Computed properties of MnPdNi10 (C2/m)

MnPdNi10 was derived from MnNi5 (Cmmm) by replacing 50% of the Mn by Co in an ordered pattern, then replacing Co by Pd.

Method
Structure relaxed by r2SCAN in a DFT program. Relaxed separately: the hybrid HSEsol and PBEsol.

Computing times, on virtual CPUs of a shared AMD EPYC server
Method | k-points | One run
r2SCAN | 6×6×6 | 2 min on 2 CPUs
PBEsol | 6×6×6 | 2.1 min on 1 CPU
r2SCAN+rVV10 | 6×6×6 | 96 s on 2 CPUs
HSEsol | 6×6×6 | 94 s on 16 CPUs
HSE06 | 6×6×6 | 3.2 min on 16 CPUs
One run is the wall time to compute the 12-atom cell from scratch, at fixed geometry with those k-points, plus any analysis of its bands, orbitals and charges, which differs between methods.

r2SCAN tends to overstate a metal's moments. The formation energy's elemental references include antiferromagnetic fcc Mn. HSEsol tends to make a metal's bands too wide and its moments too large, so a GGA is often nearer to measurement. HSEsol is HSE06's screened hybrid on PBEsol in place of PBE. The spins were started parallel, and another order may lie lower.

Structure
The crystal is monoclinic (C2/m). Its primitive cell in extended XYZ format, in Å:
12
Lattice="3.5553 -0.003 3.5526 -3.5553 0.003 3.5526 1.7821 -5.3138 0" pbc="T T T"
Pd 0 0 0
Mn 0 0 3.553
Ni 1.778 -0.001 1.776
Ni -1.778 0.001 1.776
Ni -1.771 -1.79 3.553
Ni 1.764 -1.832 3.553
Ni 0.018 -3.482 3.553
Ni 3.553 -3.524 3.553
Ni 1.786 -3.501 1.788
Ni 1.786 -3.501 5.317
Ni -0.004 -1.813 5.317
Ni -0.004 -1.813 1.788

Properties
Property | Method and value
Formation energy (eV/atom) | r2SCAN gives −0.047, PBEsol gives −0.004
Spin moment per atom (μB) | r2SCAN gives 0.95, HSEsol gives 1.06, PBEsol gives 0.81
Volume per atom (Å³) | r2SCAN gives 11.18, HSEsol gives 11.33, PBEsol gives 10.93
Bulk modulus (GPa) | PBEsol gives 218

It has no band gap in r2SCAN, and the states at the Fermi level are mainly Ni d. It has none in HSEsol either.

Stability
At 0 K, r2SCAN finds no imaginary vibration at the zone centre.